Relaxed structures: Nb2MoAl

The Mo and Al atoms of Nb2MoAl were arranged in different patterns on the sites that they share. All patterns used one cell of 16 atoms with 8 of these sites, and the atoms and the lattice relaxed.

Nb2MoAl (Pm-3m), relaxed in PBEsol (VASP):
{"group": "Pm-3m", "cell": {"a": 6.418}, "sites": [["Al", "1b", 0.5, 0.5, 0.5], ["Al", "3c", 0, 0.5, 0.5], ["Mo", "1a", 0, 0, 0], ["Mo", "3d", 0, 0, 0.5], ["Nb", "8g", 0.2425, 0.2425, 0.2425]]}

Nb2MoAl (Pm-3m), relaxed in MS1 (VASP):
{"group": "Pm-3m", "cell": {"a": 6.455}, "sites": [["Al", "1b", 0.5, 0.5, 0.5], ["Al", "3c", 0, 0.5, 0.5], ["Mo", "1a", 0, 0, 0], ["Mo", "3d", 0, 0, 0.5], ["Nb", "8g", 0.2422, 0.2422, 0.2422]]}

Nb2MoAl (P42/mmc), relaxed in PBEsol (VASP):
{"group": "P4_2/mmc", "cell": {"a": 6.447, "c": 6.335}, "sites": [["Al", "2b", 0.5, 0.5, 0], ["Al", "2d", 0, 0.5, 0.5], ["Mo", "2a", 0, 0, 0], ["Mo", "2c", 0, 0.5, 0], ["Nb", "8n", 0.2429, 0.2429, 0.25]]}

Nb2MoAl (P42/mmc), relaxed in MS1 (VASP):
{"group": "P4_2/mmc", "cell": {"a": 6.482, "c": 6.376}, "sites": [["Al", "2b", 0.5, 0.5, 0], ["Al", "2d", 0, 0.5, 0.5], ["Mo", "2a", 0, 0, 0], ["Mo", "2c", 0, 0.5, 0], ["Nb", "8n", 0.2427, 0.2427, 0.25]]}

Nb2MoAl (P4/mmm), relaxed in r2SCAN (our DFT code):
{"group": "P4/mmm", "cell": {"a": 3.336, "c": 6.05}, "sites": [["Al", "1b", 0, 0, 0.5], ["Mo", "1a", 0, 0, 0], ["Nb", "2h", 0.5, 0.5, 0.2439]]}

Nb2MoAl (P4/mmm), relaxed in PBEsol (VASP):
{"group": "P4/mmm", "cell": {"a": 3.301, "c": 6.041}, "sites": [["Al", "1b", 0, 0, 0.5], ["Mo", "1a", 0, 0, 0], ["Nb", "2h", 0.5, 0.5, 0.243]]}

Nb2MoAl (P4/mmm), relaxed in MS1 (VASP):
{"group": "P4/mmm", "cell": {"a": 3.331, "c": 6.037}, "sites": [["Al", "1b", 0, 0, 0.5], ["Mo", "1a", 0, 0, 0], ["Nb", "2h", 0.5, 0.5, 0.2433]]}
